Computed properties of MgAlNO (Pca21)

The starting structure is a calculated one from the Open Quantum Materials Database.

Our DFT code relaxed the cell in HSE06, with our DFT code's soft PAW datasets, plane waves to 420 eV, Gaussian smearing of 0.02 eV. That geometry also served for r2SCAN+D4 (our DFT code). A copy was also relaxed with the machine-learned potential SevenNet-0 and PBEsol (our DFT code).

Computing times, on virtual CPUs of a shared AMD EPYC server
Method | k-points | One run
HSE06 (our DFT code) | 5×4×5 | 1.9 min on 2 CPUs
HSE06 (VASP) | 3×2×3 | not given
PBEsol (our DFT code) | 5×4×5 | 50 s on 1 CPU
r2SCAN (our DFT code) | 5×4×5 | 59 s on 1 CPU
r2SCAN+D4 (our DFT code) | 5×4×5 | 1.7 min on 2 CPUs
MGGAC (VASP) | 5×4×5 | not given
DD-PBE0 (VASP) | 3×2×3 | not given
SevenNet-0 | n/a | under 1 s on 1 CPU
One run is the wall time to compute the 16-atom cell from scratch, at fixed geometry with those k-points, plus any analysis of its bands, orbitals and charges, which differs between methods. One run of DD-PBE0 (VASP) leaves out the run for its permittivity. Semilocal runs correct the energies, forces and stresses of HSE06 (VASP) for a coarse k-mesh, and a single run's time leaves them out.

{"space_group": "Pca21 (No. 29)", "abc_angstrom": [5.523, 6.352, 5.057], "angles": [90, 90, 90], "sites": [["N", "4a", 0.4023, 0.6105, 0.1368], ["O", "4a", 0.4331, 0.1381, 0.1005], ["Mg", "4a", 0.417, 0.1346, 0.4989], ["Al", "4a", 0.0865, 0.6144, 0.0064]]}

Mg has 1 N at 2.03 and 3 O at 1.99 to 2.02 Å; Al has 3 N at 1.86 to 1.87 and 1 O at 1.85 Å.

Property | Method and value
Formation energy (eV/atom) | HSE06 gives −2.077, SevenNet-0 gives −2.024, PBEsol gives −2.035
Mean static permittivity | PBEsol gives 7.5
Bulk modulus (GPa) | SevenNet-0 gives 152, PBEsol gives 153
Long-wavelength refractive index | r2SCAN+D4 gives 1.87, PBEsol gives 1.95
Shear modulus (GPa) | SevenNet-0 gives 71, PBEsol gives 75

At 0 K, PBEsol finds no imaginary vibration at the zone centre.